Relaxed structures: MnAu2

One point defect at a time was put into MnAu2: Mn vacancy; Au vacancy (site 2 of 2); He interstitial. The perfect cell has 24 atoms. Its lattice was held, and the atoms relaxed.

MnAu2 (Pnma), spin-polarized, relaxed in r2SCAN:
{"group": "Pnma", "cell": {"a": 5.742, "b": 4.088, "c": 8.626}, "sites": [["Au", "4c", 0.1066, 0.75, 0.2597], ["Au", "4c", 0.1476, 0.75, 0.9243], ["Mn", "4c", 0.1432, 0.75, 0.5897]]}

A neutral Mn vacancy in MnAu2 (Pnma), 24-atom cell, spin-polarized, relaxed in r2SCAN:
23
Lattice="-5.7422 4.0876 0 5.7422 4.0876 0 0 4.0876 -8.6262" pbc="T T T"
Au -3.703 7.14 -7.973
Au 2.039 7.167 -7.973
Mn -0.816 7.142 -7.849
Mn -0.816 11.252 -7.849
Au 0.643 5.11 -6.543
Au 0.613 9.197 -6.539
Au -2.241 9.197 -6.4
Au -2.244 5.11 -6.348
Mn 2.058 7.123 -5.054
Mn -3.684 7.183 -5.054
Au -0.873 3.016 -4.937
Au -0.873 7.203 -4.937
Au 0.814 5.11 -3.645
Au 0.808 9.197 -3.646
Mn -2.052 5.11 -3.547
Au 2.282 3.092 -2.27
Au 2.282 7.127 -2.27
Au -0.612 3.042 -2.073
Au -0.612 7.177 -2.073
Mn 0.833 1.022 -0.781
Mn 0.831 5.11 -0.791
Au -2.028 5.11 -0.688
Au 3.715 5.11 -0.682

A neutral Mn vacancy in MnAu2 (Pnma), 24-atom cell, spin-polarized, relaxed in PBEsol:
23
Lattice="-5.6713 3.9805 0 5.6713 3.9805 0 0 3.9805 -8.5218" pbc="T T T"
Au -3.626 6.958 -7.861
Au 2.046 6.973 -7.861
Mn -0.753 6.964 -7.81
Mn -0.753 10.948 -7.81
Au 0.659 4.976 -6.447
Au 0.633 8.956 -6.445
Au -2.187 4.976 -6.3
Au -2.19 8.956 -6.325
Mn -3.595 6.979 -4.958
Mn 2.077 6.952 -4.958
Au -0.823 2.952 -4.901
Au -0.823 6.999 -4.901
Mn -2.078 4.976 -3.551
Au 0.782 4.976 -3.593
Au 0.784 8.956 -3.579
Au 2.214 3.017 -2.222
Au 2.214 6.934 -2.222
Au -0.639 2.968 -2.068
Au -0.639 6.983 -2.068
Mn 0.755 0.995 -0.719
Au -2.048 4.976 -0.7
Mn 0.765 4.976 -0.731
Au 3.635 4.976 -0.678

A neutral Au vacancy (site 2 of 2) in MnAu2 (Pnma), 24-atom cell, spin-polarized, relaxed in r2SCAN:
23
Lattice="-5.7422 4.0876 0 5.7422 4.0876 0 0 4.0876 -8.6262" pbc="T T T"
Au 2.053 7.144 -7.973
Au -3.69 7.163 -7.973
Mn -0.856 7.132 -7.881
Mn -0.856 11.263 -7.881
Au 0.552 5.11 -6.588
Au 0.603 9.197 -6.582
Au -2.276 5.11 -6.515
Au -2.281 9.197 -6.354
Mn -3.699 7.138 -5.087
Mn 2.044 7.169 -5.087
Au -0.867 3.08 -4.957
Au -0.867 7.139 -4.957
Au 0.863 5.11 -3.675
Au 0.842 9.197 -3.653
Mn -2.044 5.11 -3.524
Mn 3.714 5.11 -3.476
Au 2.29 3.101 -2.211
Au 2.29 7.119 -2.211
Au -0.611 3.003 -2.017
Au -0.611 7.216 -2.017
Mn 0.827 1.022 -0.775
Mn 0.903 5.11 -0.779
Au -2.004 5.11 -0.667

A neutral Au vacancy (site 2 of 2) in MnAu2 (Pnma), 24-atom cell, spin-polarized, relaxed in PBEsol:
23
Lattice="-5.6713 3.9805 0 5.6713 3.9805 0 0 3.9805 -8.5218" pbc="T T T"
Au -3.606 6.957 -7.872
Au 2.065 6.975 -7.872
Mn -0.776 6.941 -7.831
Mn -0.776 10.972 -7.831
Au 0.613 4.976 -6.473
Au 0.642 8.956 -6.467
Au -2.193 4.976 -6.435
Au -2.208 8.956 -6.321
Mn -3.593 6.953 -4.972
Mn 2.079 6.978 -4.972
Au -0.818 2.999 -4.917
Au -0.818 6.952 -4.917
Au 0.799 4.976 -3.599
Au 0.798 8.956 -3.588
Mn -2.086 4.976 -3.53
Mn 3.596 4.976 -3.523
Au 2.214 3.028 -2.165
Au 2.214 6.923 -2.165
Au -0.659 2.902 -2.015
Au -0.659 7.049 -2.015
Mn 0.76 0.995 -0.702
Au -2.018 4.976 -0.684
Mn 0.795 4.976 -0.724

A neutral He interstitial in MnAu2 (Pnma), 24-atom cell, spin-polarized, relaxed in r2SCAN:
25
Lattice="-5.7422 4.0876 0 5.7422 4.0876 0 0 4.0876 -8.6262" pbc="T T T"
Au -3.737 7.151 -8.113
Mn -0.895 7.148 -7.915
Mn -0.86 11.239 -7.892
Au 2.055 7.154 -7.826
Au 0.524 5.121 -6.693
Au 0.519 9.178 -6.695
Au -2.318 5.184 -6.339
Au -2.315 9.124 -6.347
Mn -4.037 7.145 -5.473
Mn 2.09 7.142 -5.063
Au -0.606 7.151 -5.078
Au -0.911 3.068 -5.001
He -2.795 7.212 -4.145
Au 0.897 5.052 -3.704
Au 0.908 9.251 -3.713
Mn -2.01 5.047 -3.527
Mn 3.746 5.182 -3.521
Au 2.205 7.149 -2.287
Au -0.693 7.154 -2.178
Au -0.663 3.067 -2.095
Au 2.11 3.054 -1.954
Mn 0.752 0.99 -0.826
Mn 0.757 5.134 -0.826
Au -2.05 5.123 -0.668
Au 3.689 5.089 -0.668
